Relaxed structures: Ti3Mo3Al2

In Ti3Mo3Al2, one Mo atom in 12 was replaced by W or Pb. All runs used one cell of 32 atoms, in which the atoms and the lattice relaxed.

Ti3Mo3Al2 (R32), relaxed in r2SCAN:
{"group": "R32", "cell": {"a": 7.102, "c": 8.625}, "sites": [["Al", "6c", 0, 0, 0.2475], ["Mo", "9d", 0, 0.252, 0], ["Ti", "9e", 0, 0.7362, 0.5]]}

Ti3Mo3Al2 (R32), relaxed in HSE06:
{"group": "R32", "cell": {"a": 7.075, "c": 8.621}, "sites": [["Al", "6c", 0, 0, 0.2476], ["Mo", "9d", 0, 0.2514, 0], ["Ti", "9e", 0, 0.7319, 0.5]]}

Ti3Mo3Al2 (R32), relaxed in HSE12s:
{"group": "R32", "cell": {"a": 7.066, "c": 8.614}, "sites": [["Al", "6c", 0, 0, 0.2475], ["Mo", "9d", 0, 0.2511, 0], ["Ti", "9e", 0, 0.7321, 0.5]]}

W substituting for Mo in Ti3Mo3Al2 (R32), 1 in 12, relaxed in r2SCAN:
32
Lattice="0 0.0203 -8.6226 0 8.2086 2.8549 7.0949 4.1144 -2.8838" pbc="T T T"
Ti 4.482 3.712 -10.054
W 5.347 6.182 -8.637
Mo 6.207 10.794 -8.639
Al 7.092 8.239 -7.916
Ti 0.915 2.496 -7.187
Ti 5.222 4.077 -7.172
Ti 0.948 5.749 -7.198
Ti 4.482 8.652 -7.22
Al 3.554 6.164 -6.505
Al 7.092 12.333 -6.503
Mo 6.2 6.668 -5.805
Mo 1.789 8.226 -5.76
Mo 6.207 9.778 -5.78
Mo 2.654 3.623 -5.748
Al 7.093 4.12 -5.005
Al 3.536 10.273 -5.036
Ti 0.915 1.639 -4.319
Ti 4.48 4.551 -4.313
Ti 1.677 6.172 -4.326
Ti 4.48 7.792 -4.338
Al 3.536 2.07 -3.616
Al 7.093 8.223 -3.646
Mo 1.789 4.117 -2.891
Mo 2.654 8.721 -2.904
Mo 5.328 10.276 -2.898
Mo 6.2 5.676 -2.847
Al 3.554 6.179 -2.147
Ti 0.948 6.594 -1.453
Ti 5.222 8.266 -1.48
Ti 1.671 2.057 -1.442
Mo 2.671 4.616 -0.019
Mo 2.671 7.707 -0.01

W substituting for Mo in Ti3Mo3Al2 (R32), 1 in 12, relaxed in PBEsol:
32
Lattice="0 0.0174 -8.5557 0 8.1528 2.8354 7.0494 4.0851 -2.8602" pbc="T T T"
Ti 4.452 3.677 -9.978
Mo 2.652 4.6 -8.571
W 5.31 6.136 -8.568
Mo 6.167 10.718 -8.571
Al 7.049 8.18 -7.855
Ti 4.452 8.596 -7.158
Ti 0.911 2.482 -7.132
Ti 5.193 4.054 -7.117
Ti 0.935 5.704 -7.142
Al 3.528 6.123 -6.446
Al 7.049 12.246 -6.446
Mo 6.158 6.622 -5.753
Mo 2.637 3.595 -5.705
Mo 1.776 8.168 -5.715
Mo 6.167 9.708 -5.73
Al 7.048 4.092 -4.972
Al 3.517 10.201 -4.998
Ti 0.911 1.62 -4.284
Ti 4.448 4.524 -4.282
Ti 1.673 6.128 -4.29
Ti 4.448 7.731 -4.299
Al 3.517 2.054 -3.582
Al 7.048 8.163 -3.608
Mo 1.776 4.087 -2.866
Mo 2.637 8.661 -2.875
Mo 5.296 10.204 -2.873
Mo 6.158 5.633 -2.828
Al 3.528 6.133 -2.135
Ti 5.193 8.201 -1.464
Ti 1.668 2.043 -1.43
Ti 0.935 6.551 -1.439
Mo 2.652 7.655 -0.009

W substituting for Mo in Ti3Mo3Al2 (R32), 1 in 12, relaxed in HSE06:
32
Lattice="0 0.0431 -8.6049 0 8.1983 2.8273 7.0616 4.1207 -2.8888" pbc="T T T"
Ti 4.466 3.759 -10.039
Mo 6.189 10.814 -8.665
W 5.337 6.203 -8.636
Al 3.51 2.087 -7.882
Al 7.057 8.264 -7.922
Ti 0.911 2.489 -7.177
Ti 5.163 4.081 -7.164
Ti 0.955 5.791 -7.196
Ti 4.466 8.646 -7.233
Al 3.539 6.175 -6.508
Al 7.057 12.34 -6.523
Mo 6.184 6.676 -5.828
Mo 1.784 8.237 -5.768
Mo 6.189 9.79 -5.78
Mo 2.652 3.643 -5.726
Al 7.057 4.133 -5.006
Ti 4.464 7.831 -4.353
Ti 0.911 1.674 -4.317
Ti 4.464 4.531 -4.313
Ti 1.637 6.181 -4.333
Al 7.057 8.229 -3.661
Al 3.51 2.077 -3.612
Mo 1.784 4.125 -2.898
Mo 2.652 8.72 -2.941
Mo 5.307 10.28 -2.92
Mo 6.184 5.686 -2.839
Al 3.539 6.187 -2.159
Ti 0.955 6.571 -1.47
Ti 5.163 8.281 -1.502
Ti 1.627 2.06 -1.444
Mo 2.669 4.614 -0.044
Mo 2.669 7.705 -0.018

Pb substituting for Mo in Ti3Mo3Al2 (R32), 1 in 12, relaxed in r2SCAN:
32
Lattice="0 -0.0093 -8.6699 0 8.2579 2.8989 7.1386 4.1243 -2.8855" pbc="T T T"
Pb 5.347 6.182 -8.663
Mo 6.234 10.8 -8.608
Al 3.553 2.045 -7.954
Ti 0.957 2.551 -7.274
Ti 0.952 5.709 -7.213
Ti 4.47 8.729 -7.203
Ti 5.309 3.961 -7.108
Al 3.531 6.139 -6.405
Mo 2.651 3.589 -5.794
Mo 1.786 8.237 -5.784
Mo 6.234 9.822 -5.82
Mo 6.266 6.636 -5.666
Al 0.074 4.19 -5.003
Ti 4.495 7.809 -4.364
Ti 0.957 1.564 -4.282
Ti 4.495 4.564 -4.293
Ti 1.737 6.186 -4.328
Al 0.074 8.183 -3.654
Al 3.553 2.07 -3.602
Mo 6.266 5.737 -2.991
Mo 1.786 4.135 -2.873
Mo 2.651 8.783 -2.863
Mo 5.318 10.315 -2.879
Al 3.531 6.234 -2.252
Ti 4.47 3.644 -1.453
Ti 5.309 8.412 -1.549
Ti 1.701 2.062 -1.443
Ti 0.952 6.664 -1.444
Al 0.009 4.17 -0.765
Mo 2.632 4.623 0.003
Mo 2.632 7.759 0.011
Al 0.009 8.212 0.778

Pb substituting for Mo in Ti3Mo3Al2 (R32), 1 in 12, relaxed in PBEsol:
32
Lattice="0 0 -8.607 0 8.2057 2.869 7.0857 4.1029 -2.869" pbc="T T T"
Pb 5.307 6.154 -8.607
Mo 6.188 10.745 -8.563
Al 3.526 2.042 -7.897
Ti 0.945 2.538 -7.219
Ti 0.941 5.687 -7.171
Ti 4.437 8.687 -7.163
Ti 5.272 3.948 -7.064
Al 3.503 6.11 -6.365
Mo 2.635 3.578 -5.754
Mo 6.188 9.769 -5.782
Mo 1.774 8.193 -5.747
Mo 6.224 6.604 -5.636
Al 0.071 4.176 -4.977
Ti 0.945 1.565 -4.257
Ti 4.462 4.543 -4.269
Ti 1.724 6.154 -4.304
Ti 4.462 7.765 -4.338
Al 3.526 2.061 -3.579
Al 0.071 8.133 -3.63
Mo 6.224 5.704 -2.971
Mo 1.774 4.116 -2.86
Mo 2.635 8.731 -2.853
Mo 5.277 10.257 -2.869
Al 3.503 6.198 -2.242
Ti 5.272 8.361 -1.543
Ti 1.691 2.051 -1.435
Ti 4.437 3.622 -1.444
Ti 0.941 6.621 -1.436
Al 0.008 4.143 -0.758
Mo 2.612 4.585 -0.002
Mo 2.612 7.723 0.002
Al 0.008 8.166 0.758

Pb substituting for Mo in Ti3Mo3Al2 (R32), 1 in 12, relaxed in HSE06:
32
Lattice="0 -0.0318 -8.6377 0 8.2412 2.9096 7.1267 4.1047 -2.8641" pbc="T T T"
Pb 5.33 6.141 -8.615
Mo 6.221 10.738 -8.523
Ti 0.985 2.508 -7.243
Ti 0.977 5.687 -7.166
Ti 5.275 3.921 -7.064
Ti 4.463 8.666 -7.145
Al 3.531 6.107 -6.344
Mo 2.642 3.561 -5.779
Mo 1.78 8.2 -5.751
Mo 6.221 9.786 -5.797
Mo 6.255 6.593 -5.616
Al 0.082 4.154 -4.962
Al 3.551 10.255 -5.026
Ti 0.985 1.565 -4.259
Ti 4.479 4.532 -4.255
Ti 1.728 6.157 -4.296
Ti 4.479 7.782 -4.337
Al 3.551 2.059 -3.567
Al 0.082 8.16 -3.63
Mo 6.255 5.721 -2.977
Mo 1.78 4.114 -2.841
Mo 2.642 8.753 -2.814
Mo 5.301 10.278 -2.841
Al 3.531 6.207 -2.248
Ti 5.275 8.394 -1.528
Ti 1.68 2.052 -1.432
Ti 4.463 3.649 -1.447
Ti 0.977 6.627 -1.426
Al 0.004 4.167 -0.758
Mo 2.622 4.624 0.028
Mo 2.622 7.722 0.018
Al 0.004 8.179 0.803

Pb substituting for Mo in Ti3Mo3Al2 (R32), 1 in 12, relaxed in HSE12s:
32
Lattice="0 -0.0251 -8.6372 0 8.2226 2.903 7.1207 4.0988 -2.8671" pbc="T T T"
Pb 5.327 6.136 -8.619
Mo 6.218 10.725 -8.542
Ti 0.986 2.508 -7.248
Ti 0.97 5.68 -7.169
Ti 4.463 8.655 -7.153
Ti 5.267 3.921 -7.067
Al 3.525 6.1 -6.356
Mo 2.643 3.56 -5.769
Mo 1.777 8.186 -5.753
Mo 6.218 9.769 -5.794
Mo 6.244 6.588 -5.626
Al 0.078 4.148 -4.967
Al 3.547 10.241 -5.03
Ti 0.986 1.565 -4.257
Ti 4.487 4.514 -4.264
Ti 1.715 6.148 -4.301
Ti 4.487 7.782 -4.338
Al 3.547 2.055 -3.571
Al 0.078 8.148 -3.634
Mo 6.244 5.708 -2.975
Mo 1.777 4.11 -2.848
Mo 2.643 8.736 -2.832
Mo 5.303 10.259 -2.849
Al 3.525 6.196 -2.246
Ti 5.267 8.375 -1.535
Ti 1.678 2.049 -1.434
Ti 4.463 3.642 -1.449
Ti 0.97 6.616 -1.433
Al 0.005 4.156 -0.76
Mo 2.622 4.61 0.014
Mo 2.622 7.711 0.021
Al 0.005 8.165 0.796
